Crystal record: TiTaRu (I4mm)

This crystal was built from TiVRu (I4mm) by replacing V by Ta.

How was it computed?
Our DFT code relaxed the cell in r2SCAN, with our DFT code's soft PAW datasets, plane waves to 500 eV, Gaussian smearing of 0.1 eV. A copy was also relaxed with the hybrid HSE06 (our DFT code).

Computing times, on virtual CPUs of a shared AMD EPYC server
Method | k-points | One run
r2SCAN (our DFT code) | 12×12×12 | 46 s on 1 CPU
TM (VASP) | 12×12×12 | not given
rSCAN (VASP) | 12×12×12 | not given
HSE06 (our DFT code) | 10×10×10 | 48 s on 4 CPUs
HISS+SOC (our DFT code) | 10×10×10 | 1.8 min on 12 CPUs
One run is the wall time to compute the 3-atom cell from scratch, at fixed geometry with those k-points, plus any analysis of its bands, orbitals and charges, which differs between methods.

The plasma energy is the unscreened one, from the bands' slopes on the Fermi surface, which was sampled on a fine grid of its own, and not on the k-mesh. It is not the plasmon's energy, which is shifted by transitions between bands. Among metals that have been measured, Drude fits to optical data mostly come within 10% of such values for simple and noble metals. They are up to about 40% lower for transition metals and their compounds, and lower still for strongly correlated ones. The mean over directions is a root mean square, and can be far from the value in any one direction: here the values in the basal plane and along c differ by a factor of up to 1.6. Spin-orbit coupling can matter with Ta: in tests on metals with 5d elements, it lowered the plasma energy by 5% typically and 17% at most. The resistivity is only the part that phonons cause in a perfect, ordered crystal, by the Boltzmann equation with harmonic phonons and no thermal expansion. In tests, half of 74 compounds measured 1.1 to 2 times r2SCAN's value, or 1.2 to 2.1 times PBEsol's, in part from their defects. A quarter measured more, carbides often several times as much, and a few about a third less than was computed. Spin-orbit coupling is left out, and can matter with Ta: in tests with Ta, W, Re, Ir and Pt, leaving it out put the resistivity 4 to 36% low. The mean over directions is the inverse of the mean conductivity, and is near a polycrystal's value. HSE06 tends to make a metal's bands too wide and its moments too large, so a GGA is often nearer to measurement.

Where are the atoms?
Tetragonal, I4mm (No. 107), with a = 3.105 Å, c = 9.793 Å
Ti 2a (0, 0, 0.994)
Ta 2a (0, 0, 0.674)
Ru 2a (0, 0, 0.336)

What does the calculation predict?
Formation energy (eV/atom): r2SCAN gives −0.533, HSE06 gives −0.645
Volume per atom (Å³): r2SCAN gives 15.73, HSE06 gives 15.62
Resistivity from phonons at 300 K (mean over directions), in μΩ cm: r2SCAN gives 6.15
Drude plasma energy (mean over directions), in eV: r2SCAN gives 4.77

It has no band gap in r2SCAN, and the states at the Fermi level are mainly Ti d and Ta d. It has none in HSE06 or HISS+SOC either.

What is known of its stability?
At 0 K, r2SCAN finds no imaginary vibration in a supercell of 375 atoms.